Relaxed structures: Hf3Nb4

A uniaxial stress strained Hf3Nb4 along [010]. Positive strain is tensile. Indices refer to the conventional cell of the ordered crystal (Fmm2). On the cubic axes of the simpler crystal in which Nb and Hf aren't told apart, [010] is of the type <110>. The atoms and the rest of the lattice relaxed, so that the only stress is the imposed one.

Hf3Nb4 (Fmm2), -0.5% uniaxial strain along [010], relaxed in PBE (VASP):
{"group": "Fmm2", "cell": {"a": 3.371, "b": 4.937, "c": 33.214}, "sites": [["Hf", "4a", 0, 0, 0.2923], ["Hf", "4a", 0, 0, 0.5682], ["Hf", "4a", 0, 0, 0.7109], ["Nb", "4a", 0, 0, 0.1404], ["Nb", "4a", 0, 0, 0.4296], ["Nb", "4a", 0, 0, 0.8638], ["Nb", "4a", 0, 0, 0.9949]]}

Hf3Nb4 (Fmm2), -1% uniaxial strain along [010], relaxed in PBE (VASP):
{"group": "Fmm2", "cell": {"a": 3.381, "b": 4.912, "c": 33.24}, "sites": [["Hf", "4a", 0, 0, 0.2922], ["Hf", "4a", 0, 0, 0.5682], ["Hf", "4a", 0, 0, 0.7109], ["Nb", "4a", 0, 0, 0.1404], ["Nb", "4a", 0, 0, 0.4296], ["Nb", "4a", 0, 0, 0.8637], ["Nb", "4a", 0, 0, 0.995]]}

Hf3Nb4 (Fmm2), -1.5% uniaxial strain along [010], relaxed in PBE (VASP):
{"group": "Fmm2", "cell": {"a": 3.391, "b": 4.887, "c": 33.266}, "sites": [["Hf", "4a", 0, 0, 0.2921], ["Hf", "4a", 0, 0, 0.5682], ["Hf", "4a", 0, 0, 0.7109], ["Nb", "4a", 0, 0, 0.1405], ["Nb", "4a", 0, 0, 0.4296], ["Nb", "4a", 0, 0, 0.8636], ["Nb", "4a", 0, 0, 0.9951]]}

Hf3Nb4 (Fmm2), -1.5% uniaxial strain along [010], other dimensions held, relaxed in PBE (VASP):
{"group": "Fmm2", "cell": {"a": 3.363, "b": 4.887, "c": 33.184}, "sites": [["Hf", "4a", 0, 0, 0.292], ["Hf", "4a", 0, 0, 0.5683], ["Hf", "4a", 0, 0, 0.711], ["Nb", "4a", 0, 0, 0.1405], ["Nb", "4a", 0, 0, 0.4296], ["Nb", "4a", 0, 0, 0.8636], ["Nb", "4a", 0, 0, 0.9951]]}
